Relaxed structures: Y6C2N

One point defect at a time was put into Y6C2N: C vacancy; C-on-N antisite; Y vacancy (next to 3 C). The perfect cell has 36 atoms. Its lattice was held, and the atoms relaxed.

A neutral C vacancy in Y6C2N (C2/m), 36-atom cell, relaxed in r2SCAN:
35
Lattice="6.0189 1.7928 7.0756 -7.9368 5.3783 -0.0155 -1.9179 -7.171 7.0601" pbc="T T T"
C -5.946 3.603 2.325
Y -3.55 -0.007 3.037
Y -3.56 3.514 2.974
Y 1.532 -0.001 3.971
Y -6.31 1.794 4.011
C -3.888 -1.793 4.737
C -3.883 1.834 4.733
Y -1.547 -5.384 5.411
Y -1.559 -1.794 5.419
Y -1.549 1.8 5.413
Y -1.482 5.376 5.473
Y -4.266 -3.581 6.385
Y -4.263 -0.005 6.383
Y 3.664 1.861 6.448
Y -4.276 3.512 6.439
N -1.929 3.584 7.049
N -1.924 -3.583 7.063
N -1.917 0 7.061
N 6.009 1.79 7.063
Y 0.424 -3.58 7.736
Y -7.491 -1.794 7.72
Y 0.447 -0.001 7.732
Y 0.438 3.582 7.743
Y -2.278 -5.368 8.696
Y -2.292 -1.79 8.72
Y -2.264 1.782 8.711
Y -2.299 5.377 8.694
C 0.075 -5.395 9.404
C 0.053 -1.798 9.388
C 0.069 1.797 9.386
Y -5.474 0.079 10.029
Y 2.462 -1.784 10.115
Y -0.289 -3.587 11.088
Y -0.277 0.001 11.084
C 2.13 -3.627 11.807

A neutral C vacancy in Y6C2N (C2/m), 36-atom cell, relaxed in PBEsol:
35
Lattice="5.9376 1.7661 6.9717 -7.8625 5.2982 0.0127 -1.9249 -7.0643 6.9844" pbc="T T T"
C -5.892 3.549 2.323
Y -3.533 -0.003 3.013
Y -3.542 3.471 2.954
Y 1.516 0 3.92
Y -6.264 1.762 3.983
C -3.875 -1.766 4.692
C -3.87 1.812 4.686
Y -1.551 -5.299 5.361
Y -1.564 -1.767 5.363
Y -1.552 1.772 5.362
Y -1.499 5.298 5.416
Y -4.24 -3.531 6.33
Y -4.24 0 6.324
Y 3.614 1.828 6.36
Y -4.25 3.466 6.376
N -1.927 -3.53 6.983
N -1.921 0.001 6.983
N 5.925 1.76 6.961
N -1.94 3.536 6.974
Y 0.394 -3.53 7.643
Y -7.461 -1.768 7.646
Y 0.411 0 7.639
Y 0.397 3.531 7.645
Y -2.286 -5.293 8.603
Y -2.297 -1.766 8.613
Y -2.278 1.759 8.612
Y -2.301 5.299 8.61
C 0.049 -5.317 9.298
C 0.024 -1.771 9.281
C 0.038 1.771 9.28
Y -5.463 0.067 9.939
Y 2.4 -1.762 9.989
Y -0.328 -3.533 10.956
Y -0.314 -0.001 10.954
C 2.063 -3.578 11.66

A neutral C-on-N antisite in Y6C2N (C2/m), 36-atom cell, relaxed in r2SCAN:
{"group": "P-1", "cell": {"a": 9.461, "b": 9.587, "c": 10.244, "alpha": 76.18, "beta": 74.71, "gamma": 65.07}, "sites": [["C", "1a", 0, 0, 0], ["C", "2i", 0.088, 0.5842, 0.5833], ["C", "2i", 0.163, 0.1676, 0.1683], ["C", "2i", 0.3381, 0.3348, 0.3344], ["C", "2i", 0.4161, 0.915, 0.9152], ["N", "1h", 0.5, 0.5, 0.5], ["N", "2i", 0.2521, 0.7482, 0.7477], ["Y", "2i", 0.0044, 0.9842, 0.7608], ["Y", "2i", 0.082, 0.5989, 0.8213], ["Y", "2i", 0.0868, 0.5698, 0.3446], ["Y", "2i", 0.1636, 0.1807, 0.4062], ["Y", "2i", 0.1695, 0.153, 0.9278], ["Y", "2i", 0.2478, 0.7641, 0.9869], ["Y", "2i", 0.255, 0.7341, 0.5122], ["Y", "2i", 0.3317, 0.3479, 0.5721], ["Y", "2i", 0.3359, 0.3201, 0.0952], ["Y", "2i", 0.4122, 0.9311, 0.1555], ["Y", "2i", 0.4179, 0.9016, 0.6783], ["Y", "2i", 0.4957, 0.515, 0.7365]]}

A neutral C-on-N antisite in Y6C2N (C2/m), 36-atom cell, relaxed in PBEsol:
{"group": "P-1", "cell": {"a": 9.326, "b": 9.481, "c": 10.119, "alpha": 76.62, "beta": 74.77, "gamma": 65.09}, "sites": [["C", "1a", 0, 0, 0], ["C", "2i", 0.0875, 0.5839, 0.5836], ["C", "2i", 0.1634, 0.1678, 0.168], ["C", "2i", 0.3375, 0.3345, 0.3345], ["C", "2i", 0.4163, 0.9153, 0.9152], ["N", "1h", 0.5, 0.5, 0.5], ["N", "2i", 0.2518, 0.7485, 0.7481], ["Y", "2i", 0.0049, 0.9836, 0.7609], ["Y", "2i", 0.0826, 0.5992, 0.8212], ["Y", "2i", 0.0867, 0.5694, 0.3448], ["Y", "2i", 0.1637, 0.1811, 0.406], ["Y", "2i", 0.1694, 0.1529, 0.9279], ["Y", "2i", 0.2478, 0.7642, 0.9864], ["Y", "2i", 0.2556, 0.7336, 0.5125], ["Y", "2i", 0.3324, 0.3483, 0.572], ["Y", "2i", 0.336, 0.3199, 0.0955], ["Y", "2i", 0.4121, 0.9314, 0.1553], ["Y", "2i", 0.4173, 0.9013, 0.6785], ["Y", "2i", 0.4953, 0.5154, 0.7361]]}

A neutral Y vacancy (next to 3 C) in Y6C2N (C2/m), 36-atom cell, relaxed in r2SCAN:
35
Lattice="6.0189 1.7928 7.0756 -7.9368 5.3783 -0.0155 -1.9179 -7.171 7.0601" pbc="T T T"
N 0.037 0.022 0.075
Y -8.242 3.581 1.67
C -5.93 3.415 2.126
Y -3.591 0.007 3.041
Y -3.619 3.64 3.076
Y -6.311 1.858 3.964
C -3.914 -1.794 4.75
C -3.931 1.831 4.727
C -3.601 5.384 4.808
Y -1.56 -5.371 5.442
Y -1.611 -1.787 5.416
Y -1.619 1.801 5.41
Y -1.425 5.365 5.494
Y -4.258 3.647 6.346
Y -4.307 -3.594 6.382
Y -4.322 0.009 6.383
Y 3.714 1.74 6.379
N -1.962 -3.572 7.04
N -1.936 0.006 7.038
N -1.931 3.537 7.068
Y 0.426 -3.507 7.69
Y 0.434 3.489 7.708
Y -7.504 -1.779 7.846
Y 0.397 -0.005 7.76
Y -2.229 -5.367 8.737
Y -2.316 -1.793 8.713
Y -2.31 1.785 8.721
C 0.095 -5.201 9.211
C 0.04 -1.766 9.393
C 0.034 1.758 9.401
Y 2.445 -1.797 10.111
Y -5.528 -0.053 10.144
Y -0.269 -3.655 11.036
Y -0.307 -0.004 11.091
C 2.124 -3.622 11.813

A neutral Y vacancy (next to 3 C) in Y6C2N (C2/m), 36-atom cell, relaxed in PBEsol:
35
Lattice="5.9376 1.7661 6.9717 -7.8625 5.2982 0.0127 -1.9249 -7.0643 6.9844" pbc="T T T"
N 0.039 0.017 0.071
C -5.866 3.371 2.12
Y -3.571 0.005 3.027
Y -3.586 3.58 3.046
Y -6.263 1.825 3.934
C -3.902 -1.767 4.709
C -3.915 1.807 4.685
C -3.595 5.306 4.751
Y -1.571 -5.292 5.381
Y -1.616 -1.761 5.367
Y -1.621 1.773 5.361
Y -1.433 5.286 5.439
Y -4.282 -3.543 6.326
Y -4.292 0.01 6.332
Y 3.671 1.715 6.307
Y -4.229 3.594 6.294
N -1.966 -3.518 6.971
N -1.952 0.005 6.975
N -1.938 3.494 6.995
Y 0.383 -3.443 7.591
Y 0.397 3.426 7.61
Y 0.36 -0.005 7.672
Y -7.461 -1.753 7.757
Y -2.243 -5.274 8.624
Y -2.328 -1.759 8.614
Y -2.32 1.751 8.625
Y -2.233 5.281 8.638
C 0.069 -5.13 9.098
C 0.008 -1.744 9.295
C 0.004 1.737 9.302
Y 2.384 -1.769 9.994
Y -5.512 -0.048 10.039
Y -0.306 -3.599 10.905
Y -0.342 -0.005 10.97
C 2.052 -3.571 11.663
